Relaxed structures: ZnO

One point defect at a time was put into strained ZnO: O vacancy; Zn vacancy; O interstitial. The perfect cell has 32 atoms. Its lattice was held, and the atoms relaxed.

ZnO (P42/mnm), under +3% of biaxial strain in the (001) plane, relaxed in r2SCAN+rVV10:
{"group": "P4_2/mnm", "cell": {"a": 5.693, "c": 3.127}, "sites": [["O", "4g", 0.1771, 0.1771, 0.5], ["Zn", "4f", 0.1777, 0.8223, 0.5]]}

A neutral O vacancy in ZnO (P42/mnm), under +3% of biaxial strain in the (001) plane, 32-atom cell, relaxed in r2SCAN+rVV10:
{"group": "Imm2", "cell": {"a": 8.052, "b": 12.508, "c": 8.052}, "sites": [["O", "2a", 0, 0, 0.1717], ["O", "2b", 0, 0.5, 0.1755], ["O", "2b", 0, 0.5, 0.8197], ["O", "4d", 0, 0.2442, 0.8195], ["O", "4d", 0, 0.2492, 0.177], ["O", "8e", 0.1756, 0.1244, 0.504], ["O", "8e", 0.1786, 0.3762, 0.498], ["Zn", "4c", 0.1737, 0, 0.9922], ["Zn", "4c", 0.1775, 0.5, 0.9985], ["Zn", "4d", 0, 0.1078, 0.6912], ["Zn", "4d", 0, 0.1249, 0.3253], ["Zn", "4d", 0, 0.372, 0.677], ["Zn", "4d", 0, 0.3751, 0.3209], ["Zn", "8e", 0.1783, 0.2505, 0.9998]]}

A neutral Zn vacancy in ZnO (P42/mnm), under +3% of biaxial strain in the (001) plane, 32-atom cell, spin-polarized, relaxed in PBEsol:
{"group": "Imm2", "cell": {"a": 8.052, "b": 12.544, "c": 8.052}, "sites": [["O", "4c", 0.175, 0.5, 0.9972], ["O", "4c", 0.2008, 0, 0.0384], ["O", "4d", 0, 0.1243, 0.3168], ["O", "4d", 0, 0.1342, 0.6582], ["O", "4d", 0, 0.3712, 0.681], ["O", "4d", 0, 0.3746, 0.3239], ["O", "8e", 0.1758, 0.2507, 0.9972], ["Zn", "2a", 0, 0, 0.1644], ["Zn", "2b", 0, 0.5, 0.1785], ["Zn", "2b", 0, 0.5, 0.8162], ["Zn", "4d", 0, 0.2426, 0.8199], ["Zn", "4d", 0, 0.25, 0.1773], ["Zn", "8e", 0.1778, 0.3732, 0.5039], ["Zn", "8e", 0.1779, 0.1236, 0.4973]]}

A neutral Zn vacancy in ZnO (P42/mnm), under +3% of biaxial strain in the (001) plane, 32-atom cell, spin-polarized, relaxed in r2SCAN+rVV10:
{"group": "Imm2", "cell": {"a": 8.052, "b": 12.508, "c": 8.052}, "sites": [["O", "4c", 0.1747, 0.5, 0.9966], ["O", "4c", 0.2007, 0, 0.0386], ["O", "4d", 0, 0.1243, 0.3177], ["O", "4d", 0, 0.1332, 0.66], ["O", "4d", 0, 0.3707, 0.6807], ["O", "4d", 0, 0.3746, 0.3236], ["O", "8e", 0.1763, 0.251, 0.9977], ["Zn", "2a", 0, 0, 0.1645], ["Zn", "2b", 0, 0.5, 0.1778], ["Zn", "2b", 0, 0.5, 0.8158], ["Zn", "4d", 0, 0.2428, 0.8213], ["Zn", "4d", 0, 0.25, 0.1771], ["Zn", "8e", 0.1774, 0.373, 0.5029], ["Zn", "8e", 0.1779, 0.1231, 0.4966]]}

A neutral O interstitial in ZnO (P42/mnm), under +3% of biaxial strain in the (001) plane, 32-atom cell, relaxed in PBEsol:
33
Lattice="-5.6935 5.6935 0 -5.6935 -5.6935 0 5.6935 0 6.2719" pbc="T T T"
Zn -7.456 -3.822 0
O -4.571 -3.487 0
O -1.882 -1.882 0
Zn -9.515 -1.762 0
O -7.489 -1.796 0
Zn -3.838 -1.648 0
O -9.18 1.122 0
Zn -7.342 1.855 0
O -3.798 1.897 0
Zn -1.06 -1.06 1.583
Zn -6.663 -0.97 1.572
O -4.643 -0.914 1.601
O -1.088 0.942 1.583
O -6.607 1.05 1.601
Zn -4.605 1.089 1.569
O -4.751 4.607 1.583
Zn -4.768 -4.767 1.678
Zn -1.833 -3.861 3.128
O -3.839 -3.838 3.083
Zn -3.861 -1.833 3.128
Zn -1.833 1.832 3.144
Zn -3.861 3.861 3.144
O -1.843 3.85 3.091
O -1.843 -1.843 3.18
O -3.839 1.855 3.189
Zn -4.768 0.926 4.593
O -1.088 -4.751 4.689
O -4.751 -1.087 4.689
Zn -0.969 -0.97 4.7
O 1.051 -0.914 4.671
O -0.914 1.05 4.671
Zn 1.089 1.089 4.703
Zn -1.06 4.633 4.689

A neutral O interstitial in ZnO (P42/mnm), under +3% of biaxial strain in the (001) plane, 32-atom cell, relaxed in r2SCAN+rVV10:
33
Lattice="-5.6935 5.6935 0 -5.6935 -5.6935 0 5.6935 0 6.2541" pbc="T T T"
Zn -7.454 -3.814 0
O -4.577 -3.488 0
O -1.885 -1.886 0
Zn -9.507 -1.76 0
O -7.484 -1.79 0
Zn -3.837 -1.648 0
O -9.181 1.117 0
Zn -7.342 1.856 0
O -3.795 1.899 0
Zn -1.06 -1.061 1.577
Zn -6.658 -0.965 1.57
O -4.639 -0.911 1.598
O -1.092 0.939 1.578
O -6.605 1.054 1.598
Zn -4.604 1.09 1.564
O -4.754 4.602 1.578
Zn -4.773 -4.773 1.67
Zn -1.837 -3.86 3.119
O -3.841 -3.84 3.068
Zn -3.859 -1.836 3.119
Zn -1.837 1.834 3.135
Zn -3.859 3.857 3.135
O -1.843 3.85 3.081
O -1.843 -1.843 3.174
O -3.841 1.853 3.186
Zn -4.773 0.921 4.584
O -1.092 -4.754 4.676
O -4.754 -1.091 4.676
Zn -0.964 -0.965 4.684
O 1.054 -0.911 4.657
O -0.912 1.054 4.656
Zn 1.089 1.09 4.69
Zn -1.06 4.633 4.677
